Relaxed structures from a DFT study of Sr on B's site in BN (P63/mmc)

They can include metastable forms and reference structures, such as a clean host or a free molecule. Learned potentials proposed many of the starting structures, and made any amorphous part.

A periodic cell (B47N48Sr, charge -1), relaxed in r2SCAN+rVV10:
96
Lattice="3.7508 -6.4965 6.5286 -7.5016 0 6.5286 -5.001 -8.662 0" pbc="T T T"
B -1.27 -5.061 1.693
N -3.747 -3.581 1.723
N -1.251 -3.61 1.662
B -2.508 -2.885 1.68
B -0.004 -2.867 1.678
N -2.524 -1.463 1.703
N 0.004 -1.435 1.842
N -2.508 -5.784 1.864
B -1.298 -0.714 1.94
B -3.691 -9.393 1.974
B -2.463 -7.267 1.99
B -3.782 -5.015 1.965
N -6.396 -8.013 2.152
N -3.589 -8.037 2.244
N -5.012 -5.614 2.177
N -2.496 -11.555 4.741
N 1.257 -5.055 4.723
B -3.756 -12.269 4.779
B -8.747 -7.941 4.85
B -0.002 -5.776 4.848
B -4.995 -1.447 4.822
N -4.995 -11.555 4.905
B -7.496 -10.106 4.926
B -5 -10.105 4.94
B -2.505 -10.102 4.866
N -8.753 -9.383 4.869
N -1.25 -9.385 4.871
B -6.246 -7.937 4.909
B -3.757 -7.938 4.902
B -1.256 -7.937 4.912
N -7.51 -7.216 4.941
N 0.003 -7.217 4.865
B -7.502 -5.776 4.924
B -5.003 -5.783 4.91
B -2.501 -5.777 4.949
N -1.242 -5.053 4.927
B -6.252 -3.614 4.901
B -3.749 -3.614 4.932
B -1.248 -3.611 4.925
N -5.003 -2.885 4.896
N -2.498 -2.888 4.939
N -6.25 -9.388 4.961
N -3.748 -9.393 4.955
N -5.002 -7.219 4.968
N -2.496 -7.217 4.961
N -6.258 -5.05 4.959
N -3.748 -5.052 4.962
Sr -1.197 -13.73 7.097
B -5.002 -7.211 8.032
B -2.505 -7.218 8.044
N -5.014 -5.768 8.029
N -2.516 -5.775 8.021
B -3.759 -5.056 8.006
N -3.743 -3.619 8.028
N -6.248 -12.274 8.088
B -7.491 -11.554 8.054
N -7.486 -10.115 8.086
N -4.997 -10.107 8.116
B -6.24 -9.388 8.081
B -3.756 -9.367 8.125
N -6.237 -7.942 8.072
N -3.759 -7.926 8.053
N -1.262 -7.934 8.094
B -7.483 -7.222 8.138
N -7.506 -5.775 8.135
B -1.265 -5.056 8.088
B -6.267 -5.045 8.073
N -6.254 -3.606 8.115
B -4.991 -2.899 8.107
B -4.982 -11.558 8.171
N -9.966 -10.145 8.236
N -2.523 -10.062 8.241
B -8.733 -9.394 8.193
B -1.256 -9.374 8.197
B -0.01 -7.219 8.175
N -0.047 -5.777 8.204
N -3.751 -12.271 8.348
N -8.699 -7.952 8.256
B -3.78 -13.752 8.447
B -2.484 -11.504 8.47
N -8.752 -13.713 10.953
B -7.488 -14.443 11.058
B -8.755 -12.255 11.077
B -5.015 -5.781 11.067
N -6.259 -13.715 11.249
N -7.506 -11.55 11.234
N -5 -7.215 11.218
N -2.501 -7.215 11.218
B -6.248 -12.267 11.283
B -7.507 -10.1 11.347
B -6.256 -7.94 11.339
B -3.751 -7.947 11.257
N -5.009 -11.548 11.404
B -5.004 -10.105 11.389
N -6.254 -9.382 11.372
N -3.754 -9.38 11.38

A periodic cell (B47N48Sr, charge +1, atomic moments summing to 1.6 μB), relaxed in r2SCAN+rVV10:
96
Lattice="3.7508 -6.4965 6.5286 -7.5016 0 6.5286 -5.001 -8.662 0" pbc="T T T"
N -3.612 -8.024 1.099
B -3.742 -5.031 1.263
B -1.258 -0.737 1.307
N -2.5 -5.774 1.366
N -0.001 -1.456 1.359
B -1.252 -5.052 1.547
N -1.256 -3.61 1.545
B -2.502 -2.886 1.494
B -0.003 -2.894 1.529
N -2.511 -1.448 1.462
Sr -4.868 -7.198 3.002
B -3.754 -12.268 4.845
N -2.507 -11.539 4.813
N 1.245 -5.049 4.816
B -5.002 -1.444 4.85
N -5.007 -11.543 4.925
B -2.501 -10.105 4.933
N -8.748 -9.384 4.901
N -1.256 -9.381 4.896
B -8.752 -7.942 4.91
N -0.009 -7.218 4.877
B -0.002 -5.774 4.883
B -1.255 -3.608 4.946
N -5 -2.892 4.929
B -7.508 -10.107 4.985
B -1.25 -7.943 4.971
N -1.258 -5.054 4.959
B -6.251 -3.608 4.961
B -3.755 -3.606 5.008
N -2.505 -2.888 4.957
B -5.006 -10.114 5.081
N -6.253 -9.378 5.135
N -3.757 -9.374 5.12
N -7.493 -7.221 5.092
B -7.509 -5.772 5.052
B -2.495 -5.77 5.122
N -6.246 -5.059 5.133
N -2.511 -7.222 5.153
N -3.759 -5.06 5.166
B -6.276 -7.951 5.35
B -3.734 -7.956 5.392
B -5.008 -5.753 5.392
N -5.007 -7.221 5.522
N -1.265 -12.136 7.686
N -2.602 -14.482 7.796
B -2.532 -11.522 7.849
B -11.24 -9.425 7.798
B -9.962 -7.217 7.8
B -3.784 -13.703 7.869
N -3.771 -12.26 7.935
N -9.993 -10.125 8.027
N -0.003 -10.092 7.979
N -8.735 -7.947 8.05
N -0.023 -5.774 8.036
B -5.015 -11.545 8.118
N -2.514 -10.088 8.065
B -8.749 -9.392 8.098
B -1.256 -9.377 8.069
B -0.008 -7.217 8.061
N -6.259 -12.272 8.175
B -7.508 -11.551 8.213
N -7.506 -10.109 8.211
N -5.007 -10.105 8.218
B -3.76 -9.38 8.213
N -1.255 -7.938 8.159
B -7.5 -7.218 8.206
B -2.502 -7.218 8.246
N -7.512 -5.775 8.2
N -2.509 -5.777 8.241
B -6.261 -5.051 8.25
B -1.264 -5.051 8.157
N -6.259 -3.611 8.171
N -3.755 -3.614 8.228
B -5.003 -2.899 8.156
B -6.258 -9.387 8.261
N -6.257 -7.942 8.299
N -3.755 -7.939 8.292
B -5.007 -7.217 8.323
N -5.011 -5.774 8.302
B -3.757 -5.054 8.277
B -7.501 -14.435 11.297
N -8.751 -13.712 11.267
N -6.24 -13.715 11.319
B -8.753 -12.271 11.303
B -6.249 -12.272 11.331
N -7.498 -11.547 11.303
B -7.501 -10.106 11.348
N -6.25 -9.385 11.346
B -3.749 -7.942 11.327
N -5.002 -7.219 11.325
N -2.497 -7.222 11.307
B -4.999 -5.771 11.316
N -4.992 -11.553 11.406
B -4.999 -10.107 11.373
N -3.745 -9.391 11.379
B -6.253 -7.94 11.354

A periodic cell (B47N48Sr, atomic moments summing to 0.8 μB), relaxed in r2SCAN+rVV10:
96
Lattice="3.7508 -6.4965 6.5286 -7.5016 0 6.5286 -5.001 -8.662 0" pbc="T T T"
B -1.254 -5.057 1.707
N -1.247 -3.607 1.693
B -2.499 -2.889 1.737
B 0.002 -2.866 1.685
N -3.752 -3.603 1.785
N -2.514 -1.451 1.762
N 0.01 -1.424 1.83
B -3.687 -9.382 1.944
N -2.495 -5.789 1.865
B -1.263 -0.707 1.941
B -2.452 -7.269 1.962
B -3.747 -5.054 1.979
N -6.389 -7.97 2.083
N -3.612 -8.007 2.138
N -5.035 -5.626 2.131
B -3.756 -12.268 4.74
N -2.495 -11.554 4.7
N 1.257 -5.055 4.678
B -8.748 -7.942 4.847
B -0.001 -5.776 4.828
B -4.995 -1.445 4.818
N -4.994 -11.554 4.892
B -7.497 -10.107 4.941
B -4.997 -10.106 4.949
B -2.502 -10.102 4.854
N -8.753 -9.383 4.875
N -1.25 -9.385 4.868
B -1.254 -7.937 4.914
N 0.003 -7.217 4.856
B -7.505 -5.776 4.943
N -1.242 -5.055 4.923
B -6.252 -3.61 4.915
B -1.247 -3.612 4.924
N -5.003 -2.883 4.909
N -2.497 -2.888 4.947
N -6.249 -9.387 4.979
N -3.745 -9.391 4.964
B -6.249 -7.939 4.97
B -3.754 -7.939 4.957
N -7.511 -7.217 4.96
N -5.003 -7.219 5.014
N -2.496 -7.218 4.978
B -5.003 -5.78 4.981
B -2.5 -5.776 4.968
N -3.749 -5.051 4.984
N -6.259 -5.05 4.983
B -3.749 -3.61 4.953
Sr -1.191 -13.75 6.917
B -7.497 -11.553 8.044
B -4.998 -7.215 8.035
N -5.009 -5.771 8.023
N -2.512 -5.782 8.015
B -3.757 -5.056 7.997
N -3.745 -3.618 8.018
N -6.254 -12.275 8.079
N -7.484 -10.116 8.087
N -5.001 -10.107 8.121
B -6.244 -9.385 8.086
B -3.76 -9.374 8.137
N -6.235 -7.942 8.08
N -3.752 -7.935 8.061
N -1.254 -7.947 8.126
B -7.479 -7.222 8.15
B -2.499 -7.225 8.053
N -7.501 -5.774 8.138
B -1.269 -5.056 8.081
B -6.261 -5.044 8.07
N -6.252 -3.602 8.11
B -4.99 -2.893 8.104
B -5.008 -11.549 8.173
N -9.965 -10.137 8.24
B -8.727 -9.394 8.197
B -1.256 -9.386 8.238
B -0.008 -7.221 8.207
N -0.042 -5.777 8.207
N -2.52 -10.084 8.26
N -8.694 -7.954 8.268
B -3.8 -13.724 8.426
N -3.777 -12.267 8.354
B -2.534 -11.522 8.465
N -3.75 -5.051 10.861
B -7.483 -14.445 10.984
B -8.755 -12.251 11.008
B -5.018 -5.781 10.996
N -6.258 -13.715 11.212
B -6.247 -12.266 11.249
N -7.507 -11.551 11.198
B -3.751 -7.948 11.224
N -4.999 -7.213 11.183
N -2.5 -7.213 11.184
B -7.507 -10.099 11.329
B -6.257 -7.939 11.32
N -5.009 -11.548 11.398
B -5.005 -10.104 11.381
N -6.254 -9.381 11.363
N -3.754 -9.379 11.374

A periodic cell (B47N48Sr, charge -2, atomic moments summing to 0.5 μB), relaxed in r2SCAN+rVV10:
96
Lattice="3.7508 -6.4965 6.5286 -7.5016 0 6.5286 -5.001 -8.662 0" pbc="T T T"
N 0.026 -1.432 1.234
N -2.503 -5.803 1.281
B -1.283 -0.693 1.336
B -3.791 -5.043 1.435
B -2.516 -2.881 1.409
B -0.001 -2.869 1.441
N -6.311 -7.992 1.498
B -1.268 -5.061 1.462
N -1.253 -3.608 1.46
N -4.977 -5.69 1.685
Sr -4.415 -7.637 2.846
N -5.003 -2.892 4.845
B -3.755 -12.27 4.906
N -5.01 -11.547 4.922
N -2.512 -11.545 4.888
B -7.512 -10.095 4.941
B -2.516 -10.106 4.946
N -8.759 -9.377 4.906
N -1.26 -9.378 4.905
B -8.768 -7.923 4.898
B -1.259 -7.929 4.928
N -0.006 -7.212 4.857
B -7.512 -5.765 4.925
B 0.001 -5.768 4.879
N -1.254 -5.046 4.902
N 1.244 -5.048 4.87
B -6.257 -3.606 4.864
B -3.757 -3.61 4.922
B -1.255 -3.605 4.91
N -2.507 -2.881 4.907
B -5.019 -1.438 4.853
B -5 -10.106 5.017
N -7.506 -7.206 4.978
B -2.497 -5.777 5.005
N -6.262 -5.044 5.001
N -6.261 -9.374 5.058
N -3.762 -9.385 5.066
B -6.271 -7.921 5.147
N -2.503 -7.209 5.056
B -5.021 -5.762 5.149
N -3.757 -5.049 5.056
N -5.026 -7.2 5.318
B -3.735 -7.946 5.443
N -11.002 -8.079 7.026
B -11.176 -9.435 7.504
B -9.926 -7.254 7.543
N 1.228 -7.955 7.922
N -9.983 -10.125 7.976
N 0 -10.082 7.955
N -8.728 -7.948 8.002
B -3.73 -13.744 8.114
B -8.736 -9.393 8.051
B -1.259 -9.375 8.088
N -1.265 -7.93 8.149
B -0.01 -7.214 8.06
N -7.511 -5.774 8.132
N -0.03 -5.773 8.115
N -6.258 -3.603 8.116
B -5 -2.893 8.146
N -6.255 -12.27 8.228
N -3.746 -12.273 8.212
B -7.498 -11.553 8.24
B -4.983 -11.559 8.228
B -2.461 -11.549 8.19
N -7.499 -10.108 8.212
N -2.516 -10.078 8.154
B -7.498 -7.218 8.17
B -1.261 -5.057 8.211
B -6.265 -5.045 8.201
N -5.003 -10.102 8.253
B -6.247 -9.385 8.255
B -3.752 -9.369 8.252
N -6.255 -7.937 8.286
B -5.006 -7.209 8.331
B -2.511 -7.213 8.265
N -5.018 -5.764 8.303
N -2.518 -5.77 8.257
B -3.76 -5.052 8.295
N -3.755 -3.608 8.257
N -3.764 -7.926 8.363
N -5.003 -11.542 11.34
B -5.005 -10.103 11.326
N -6.258 -9.38 11.338
N -3.755 -9.387 11.32
N -6.243 -13.697 11.432
B -6.257 -12.277 11.377
N -7.509 -11.545 11.399
B -7.511 -10.107 11.389
B -6.251 -7.933 11.373
B -3.745 -7.934 11.366
N -5.006 -7.215 11.398
N -2.507 -7.236 11.434
B -8.761 -12.287 11.471
B -4.99 -5.76 11.474
N -8.768 -13.704 11.552
B -7.495 -14.438 11.937

A periodic cell (B47N48Sr, charge +1, atomic moments summing to 1.6 μB), relaxed in r2SCAN+rVV10:
96
Lattice="3.7508 -6.4965 6.5286 -7.5016 0 6.5286 -5.001 -8.662 0" pbc="T T T"
N -3.619 -8.016 1.025
B -1.293 -0.746 1.166
N -0.017 -1.443 1.284
N -2.504 -5.777 1.393
B -3.756 -5.057 1.444
N -5.025 -5.702 1.545
B -1.261 -5.051 1.528
N -3.768 -3.611 1.522
N -1.266 -3.607 1.514
B -2.52 -2.894 1.474
B -0.017 -2.888 1.482
Sr -4.986 -7.684 2.996
N 1.226 -5.054 4.789
B -5.019 -1.45 4.816
B -3.771 -12.277 4.87
N -2.522 -11.547 4.874
N -8.764 -9.388 4.887
N -1.272 -9.388 4.934
B -8.771 -7.946 4.906
N -0.027 -7.224 4.854
B -0.02 -5.779 4.857
N -1.275 -5.059 4.936
B -6.268 -3.614 4.913
B -1.273 -3.615 4.948
N -5.017 -2.895 4.883
N -2.52 -2.89 4.95
N -5.022 -11.549 4.964
B -7.527 -10.112 4.993
B -2.514 -10.113 4.993
B -1.266 -7.948 4.979
B -7.525 -5.772 5.033
B -3.773 -3.611 4.974
B -5.021 -10.125 5.142
N -7.511 -7.225 5.094
B -2.515 -5.773 5.09
N -6.266 -5.06 5.087
N -3.773 -5.058 5.13
N -6.269 -9.379 5.164
N -3.772 -9.38 5.175
N -2.525 -7.225 5.16
B -5.023 -5.755 5.306
B -6.299 -7.947 5.387
B -3.747 -7.949 5.419
N -5.024 -7.216 5.501
N -2.648 -14.495 7.604
B -11.242 -9.421 7.693
B -3.805 -13.707 7.83
B -9.981 -7.214 7.809
N 1.214 -7.954 7.909
N -3.787 -12.271 7.986
B -2.539 -11.546 8.023
N -10.004 -10.125 7.954
N -8.75 -7.947 8.037
B -0.031 -7.224 8.019
N -0.044 -5.781 8.006
B -5.031 -11.551 8.139
B -8.761 -9.39 8.061
B -1.27 -9.389 8.128
B -1.282 -5.055 8.143
N -6.273 -3.605 8.129
B -5.016 -2.897 8.108
N -6.277 -12.275 8.167
B -7.524 -11.552 8.197
N -7.521 -10.109 8.195
N -5.024 -10.11 8.237
N -2.527 -10.102 8.153
B -3.775 -9.386 8.242
N -1.272 -7.947 8.159
B -7.515 -7.217 8.188
B -2.518 -7.222 8.237
N -7.52 -5.774 8.171
N -2.526 -5.78 8.226
B -6.273 -5.049 8.217
N -3.771 -3.613 8.205
B -6.273 -9.388 8.257
N -6.271 -7.943 8.279
N -3.772 -7.942 8.281
B -5.022 -7.216 8.304
N -5.025 -5.772 8.281
B -3.772 -5.054 8.255
B -7.518 -14.44 11.277
N -8.769 -13.717 11.256
N -6.257 -13.72 11.306
B -8.77 -12.279 11.329
B -6.267 -12.278 11.338
N -7.519 -11.555 11.338
N -6.27 -9.391 11.338
N -3.765 -9.395 11.341
B -6.272 -7.947 11.325
B -3.768 -7.948 11.283
N -5.021 -7.226 11.279
N -2.514 -7.227 11.27
B -5.017 -5.778 11.292
N -5.013 -11.558 11.396
B -7.519 -10.114 11.373
B -5.018 -10.113 11.353

A periodic cell (B47N48Sr, atomic moments summing to 0.8 μB), relaxed in r2SCAN+rVV10:
96
Lattice="3.7508 -6.4965 6.5286 -7.5016 0 6.5286 -5.001 -8.662 0" pbc="T T T"
N -3.631 -8.031 1.036
B -3.795 -5.012 1.307
B -1.246 -0.71 1.337
N -2.534 -5.778 1.412
N 0.006 -1.436 1.397
N -3.762 -3.561 1.486
B -2.511 -2.863 1.526
N -2.51 -1.421 1.502
B -1.287 -5.048 1.572
N -1.267 -3.597 1.572
B -0.011 -2.871 1.56
Sr -4.794 -7.198 2.897
B -3.762 -12.257 4.884
N -5.017 -11.533 4.95
N -2.516 -11.532 4.854
N -8.76 -9.373 4.904
N -1.262 -9.372 4.935
B -8.764 -7.93 4.914
N -0.015 -7.208 4.914
B -0.009 -5.764 4.916
N 1.236 -5.038 4.853
N -5.009 -2.881 4.932
B -5.014 -1.433 4.86
B -7.52 -10.095 4.984
B -2.507 -10.099 4.968
B -1.256 -7.935 5
B -7.516 -5.762 5.042
N -1.267 -5.045 4.981
B -6.26 -3.597 4.965
B -3.764 -3.595 5.006
B -1.263 -3.599 4.964
N -2.512 -2.877 4.964
B -5.014 -10.102 5.088
N -6.264 -9.37 5.119
N -3.763 -9.369 5.133
N -7.505 -7.21 5.07
B -2.505 -5.762 5.123
N -6.257 -5.046 5.118
N -3.767 -5.047 5.149
N -2.517 -7.212 5.158
B -6.283 -7.938 5.291
B -5.018 -5.748 5.333
B -3.749 -7.945 5.36
N -5.018 -7.211 5.458
N -1.304 -12.122 7.733
N -2.623 -14.46 7.795
B -11.2 -9.394 7.802
B -9.986 -7.255 7.786
B -3.779 -13.664 7.924
B -2.513 -11.474 7.929
N -3.772 -12.222 8.012
N -9.978 -10.129 8.062
N -2.524 -10.038 8.129
B -8.744 -9.384 8.119
B -1.26 -9.34 8.112
N -8.726 -7.941 8.056
B -0.004 -7.182 8.1
N -0.024 -5.738 8.088
N -6.26 -12.246 8.217
B -5.011 -11.519 8.173
N -7.498 -10.095 8.246
N -1.255 -7.898 8.193
B -7.509 -7.206 8.211
N -7.527 -5.76 8.209
B -1.266 -5.024 8.198
N -6.265 -3.596 8.193
B -5.002 -2.886 8.187
B -7.509 -11.535 8.252
N -5.009 -10.076 8.26
B -6.257 -9.365 8.289
B -3.763 -9.343 8.25
N -6.258 -7.921 8.313
N -3.763 -7.904 8.309
B -5.015 -7.191 8.33
B -2.507 -7.188 8.269
N -5.022 -5.751 8.307
N -2.513 -5.749 8.261
B -6.278 -5.033 8.258
B -3.764 -5.036 8.296
N -3.755 -3.602 8.258
N -8.762 -13.702 11.316
N -6.251 -13.704 11.339
N -7.507 -11.538 11.348
N -2.508 -7.213 11.325
B -7.514 -14.425 11.358
B -8.762 -12.263 11.368
B -6.259 -12.263 11.364
N -5.002 -11.542 11.422
B -7.508 -10.099 11.393
B -5.008 -10.097 11.401
N -6.258 -9.374 11.385
N -3.755 -9.379 11.399
B -6.259 -7.93 11.394
B -3.758 -7.93 11.356
N -5.01 -7.208 11.362
B -5.006 -5.76 11.365

A periodic cell (B47N48Sr, charge -1), relaxed in r2SCAN+rVV10:
96
Lattice="3.7508 -6.4965 6.5286 -7.5016 0 6.5286 -5.001 -8.662 0" pbc="T T T"
N -0.002 -1.439 1.211
B -1.324 -0.713 1.237
N -2.529 -5.815 1.331
B -2.539 -2.896 1.434
B -0.025 -2.878 1.445
B -3.812 -5.054 1.475
B -1.291 -5.07 1.494
N -1.276 -3.617 1.479
N -5.013 -5.694 1.702
Sr -4.642 -7.683 2.735
N -5.011 -2.868 4.84
B -3.764 -12.246 4.943
N -2.521 -11.517 4.939
B -7.528 -10.073 4.95
N -8.765 -9.354 4.909
B -8.776 -7.901 4.914
N -0.019 -7.191 4.896
B -7.517 -5.741 4.936
B -0.01 -5.745 4.91
N -1.269 -5.024 4.948
N 1.23 -5.021 4.882
B -6.264 -3.583 4.858
B -3.768 -3.579 4.928
B -1.267 -3.579 4.947
N -2.515 -2.856 4.924
B -5.03 -1.413 4.854
N -5.019 -11.516 4.976
B -2.509 -10.087 5.02
N -1.267 -9.356 4.956
B -1.256 -7.917 4.996
N -7.503 -7.187 4.989
N -6.261 -5.026 5.002
B -5.02 -10.085 5.093
N -6.265 -9.348 5.069
N -3.767 -9.349 5.143
N -2.516 -7.191 5.131
B -2.511 -5.739 5.067
N -3.764 -5.024 5.072
B -6.284 -7.907 5.186
B -5.02 -5.726 5.164
B -3.75 -7.914 5.324
N -5.017 -7.183 5.314
N -11.023 -8.08 7.041
B -11.192 -9.447 7.493
B -9.953 -7.262 7.582
N -2.618 -14.493 7.805
N 1.2 -7.97 7.928
B -3.776 -13.75 8.02
N -10.011 -10.133 7.996
N -0.024 -10.096 7.995
N -8.755 -7.956 8.042
B -8.762 -9.402 8.082
B -1.281 -9.389 8.114
B -0.036 -7.225 8.067
N -0.061 -5.785 8.108
N -6.283 -3.61 8.13
N -6.282 -12.279 8.245
N -3.776 -12.285 8.176
B -5.013 -11.57 8.23
B -2.498 -11.555 8.179
N -7.525 -10.116 8.237
N -2.543 -10.088 8.156
B -3.779 -9.383 8.237
N -1.288 -7.944 8.164
B -7.525 -7.225 8.194
N -7.534 -5.782 8.152
B -6.29 -5.052 8.215
B -1.289 -5.065 8.229
B -5.025 -2.902 8.163
B -7.525 -11.562 8.264
N -5.03 -10.113 8.258
B -6.273 -9.394 8.272
N -6.279 -7.946 8.284
N -3.788 -7.936 8.269
B -5.033 -7.216 8.307
B -2.53 -7.221 8.257
N -5.041 -5.773 8.3
N -2.543 -5.78 8.271
B -3.784 -5.059 8.31
N -3.781 -3.617 8.278
B -5.012 -10.082 11.329
N -3.762 -9.367 11.306
B -6.263 -12.256 11.402
N -7.516 -11.523 11.429
N -5.007 -11.523 11.354
B -7.513 -10.089 11.418
N -6.266 -9.359 11.35
B -6.258 -7.912 11.38
B -3.756 -7.912 11.358
N -5.016 -7.193 11.384
N -2.517 -7.212 11.435
N -6.248 -13.677 11.46
B -8.767 -12.266 11.496
B -4.999 -5.737 11.481
N -8.774 -13.683 11.553
B -7.508 -14.418 11.945

A periodic cell (B47N48Sr, charge -2, atomic moments summing to 0.5 μB), relaxed in r2SCAN+rVV10:
96
Lattice="3.7508 -6.4965 6.5286 -7.5016 0 6.5286 -5.001 -8.662 0" pbc="T T T"
B -1.356 -0.768 0.966
N -0.023 -1.428 1.189
N -2.515 -5.797 1.455
B -3.796 -5.061 1.52
B -0.021 -2.865 1.486
N -5.02 -5.712 1.557
B -1.281 -5.065 1.582
N -3.759 -3.597 1.587
N -1.262 -3.607 1.559
B -2.521 -2.893 1.553
Sr -5.235 -7.687 2.7
B -3.758 -12.253 4.892
N -5.019 -11.517 4.876
N -2.51 -11.524 4.894
B -2.508 -10.094 4.928
N -1.257 -9.357 4.904
N 0.006 -7.19 4.936
B 0.01 -5.737 4.919
N -1.257 -5.02 4.909
N 1.231 -5.01 4.944
B -6.261 -3.587 4.872
B -3.763 -3.589 4.931
B -1.26 -3.581 4.896
N -5.009 -2.872 4.88
N -2.516 -2.861 4.918
B -7.522 -10.078 4.979
B -5.001 -10.087 5.002
N -8.766 -9.36 5
N -3.762 -9.37 4.99
B -8.779 -7.907 5.019
B -3.734 -7.898 4.964
B -1.242 -7.909 4.987
N -7.504 -7.193 5.029
B -2.488 -5.753 5.036
B -7.514 -5.749 4.962
N -6.258 -5.033 4.994
N -3.756 -5.034 5.036
B -5.031 -1.415 4.954
N -6.265 -9.356 5.057
N -2.471 -7.179 5.116
B -5.008 -5.741 5.129
B -6.266 -7.907 5.222
N -5.013 -7.188 5.238
B 2.485 -5.736 5.448
N -2.762 -14.557 7.083
N -11.075 -8.039 7.224
B -3.831 -13.753 7.642
B -11.195 -9.406 7.619
B -9.996 -7.258 7.799
N -3.764 -12.301 7.905
B -2.482 -11.547 8
N 1.224 -7.952 7.995
B -4.995 -11.568 8.111
N -10.009 -10.12 8.076
N -2.527 -10.083 8.101
B -0.03 -7.223 8.084
N -0.04 -5.779 8.07
N -6.261 -12.272 8.204
N -5.007 -10.114 8.199
B -8.758 -9.387 8.164
B -3.762 -9.372 8.184
B -1.266 -9.383 8.152
N -8.752 -7.947 8.156
N -1.27 -7.936 8.219
N -7.519 -5.773 8.213
B -1.273 -5.054 8.227
N -6.276 -3.594 8.173
B -5.014 -2.887 8.206
B -7.51 -11.551 8.264
N -7.508 -10.108 8.251
B -6.254 -9.389 8.269
N -6.261 -7.941 8.3
N -3.77 -7.929 8.277
B -7.516 -7.221 8.254
B -5.015 -7.207 8.314
B -2.518 -7.21 8.274
N -5.024 -5.763 8.319
N -2.522 -5.769 8.311
B -6.276 -5.041 8.262
B -3.769 -5.048 8.341
N -3.764 -3.606 8.296
B -5.007 -10.086 11.325
N -6.257 -9.366 11.334
N -3.753 -9.372 11.312
N -7.506 -11.526 11.419
N -5.001 -11.529 11.37
B -7.51 -10.092 11.382
B -6.236 -7.913 11.405
B -3.756 -7.909 11.424
B -8.758 -12.285 11.507
B -6.261 -12.258 11.455
N -5 -7.212 11.488
N -6.243 -13.676 11.585
N -2.512 -7.213 11.575
N -8.757 -13.671 11.675
B -7.513 -14.395 12.043

A periodic cell (B47N48Sr, charge -2, atomic moments summing to 0.5 μB), relaxed in r2SCAN+rVV10:
96
Lattice="3.7508 -6.4965 6.5286 -7.5016 0 6.5286 -5.001 -8.662 0" pbc="T T T"
B -0.007 -2.887 1.609
N -0.004 -1.455 1.6
B -1.272 -0.7 1.581
B -3.733 -9.375 1.719
N -1.26 -3.629 1.696
B -2.508 -2.895 1.732
N -2.52 -1.472 1.67
B -1.278 -5.073 1.779
N -3.667 -8.003 1.922
N -3.755 -3.604 1.879
B -2.495 -7.284 1.956
N -2.524 -5.784 2.032
B -3.755 -4.988 2.313
N -5.023 -5.531 2.772
B -5.018 -5.771 4.388
N -2.513 -11.551 4.726
B -3.761 -12.267 4.794
N -5.013 -7.233 4.802
N 1.247 -5.055 4.753
N -5.006 -11.551 4.919
B -5.01 -10.102 4.927
B -2.518 -10.109 4.851
N -8.765 -9.386 4.898
N -3.76 -9.39 4.933
N -1.263 -9.383 4.864
B -8.758 -7.94 4.855
B -6.244 -7.934 4.868
B -3.779 -7.935 4.861
B -1.268 -7.939 4.909
N -7.517 -7.221 4.891
N -2.509 -7.217 4.926
N -0.008 -7.216 4.905
B -7.508 -5.772 4.914
B -2.513 -5.77 4.949
B -0.004 -5.772 4.897
N -6.284 -5.053 4.892
N -3.737 -5.047 4.879
B -6.268 -3.631 4.926
N -5.011 -2.897 4.915
B -5.01 -1.459 4.86
B -7.507 -10.104 4.955
N -6.26 -9.386 4.952
N -1.246 -5.051 4.99
B -3.754 -3.626 4.954
B -1.256 -3.609 4.972
N -2.504 -2.884 4.998
Sr -1.08 -13.061 6.971
N -2.593 -14.472 8.025
N -5.017 -5.792 8.035
B -3.764 -5.074 8.01
N -3.746 -3.635 7.984
N -6.243 -12.29 8.139
B -7.495 -11.574 8.068
N -7.493 -10.133 8.113
B -6.248 -9.408 8.13
N -6.244 -7.963 8.107
N -3.758 -7.953 8.077
B -5.005 -7.233 8.052
B -2.508 -7.233 8.097
N -2.517 -5.792 8.064
B -6.27 -5.069 8.076
N -6.258 -3.629 8.084
B -4.997 -2.911 8.059
N -9.985 -10.149 8.152
N -4.998 -10.126 8.19
B -8.748 -9.409 8.185
B -3.755 -9.391 8.186
N -1.264 -7.952 8.174
B -7.494 -7.242 8.188
B -0.008 -7.231 8.199
N -7.52 -5.795 8.174
B -1.266 -5.075 8.157
B -3.748 -13.762 8.268
B -4.98 -11.574 8.253
B -1.259 -9.381 8.331
N -8.713 -7.966 8.299
N -0.041 -5.793 8.251
N -3.73 -12.279 8.445
N -2.515 -10.091 8.357
B -2.509 -11.495 8.744
B -8.768 -12.267 10.944
N -8.762 -13.733 11
B -7.518 -14.463 11.175
N -7.513 -11.547 11.225
B -5.012 -5.793 11.163
N -6.269 -13.716 11.289
B -6.261 -12.265 11.305
B -3.761 -7.956 11.325
N -5.011 -7.229 11.265
N -2.511 -7.239 11.267
B -7.515 -10.111 11.368
B -5.016 -10.107 11.446
N -6.266 -9.384 11.422
B -6.264 -7.942 11.384
N -5.025 -11.55 11.45
N -3.768 -9.388 11.452
